Relaxed structures: TaSi2

In TaSi2, every Ta atom was replaced by V or Nb. Each began in the structure of TaSi2, and the atoms and the lattice relaxed within its symmetry.

VSi2 (P6222), relaxed in LDA (VASP):
{"group": "P6_222", "cell": {"a": 4.503, "c": 6.285}, "sites": [["Si", "6j", 0.1634, 0.3268, 0.5], ["V", "3d", 0, 0.5, "1/6"]]}

NbSi2 (P6222), relaxed in LDA (VASP):
{"group": "P6_222", "cell": {"a": 4.753, "c": 6.542}, "sites": [["Nb", "3d", 0, 0.5, "1/6"], ["Si", "6j", 0.1597, 0.3194, 0.5]]}

VSi2 (P6222), held on the lattice of TaSi2, relaxed in LDA (VASP):
{"group": "P6_222", "cell": {"a": 4.747, "c": 6.528}, "sites": [["Si", "6j", 0.1628, 0.3255, 0.5], ["V", "3d", 0, 0.5, "1/6"]]}
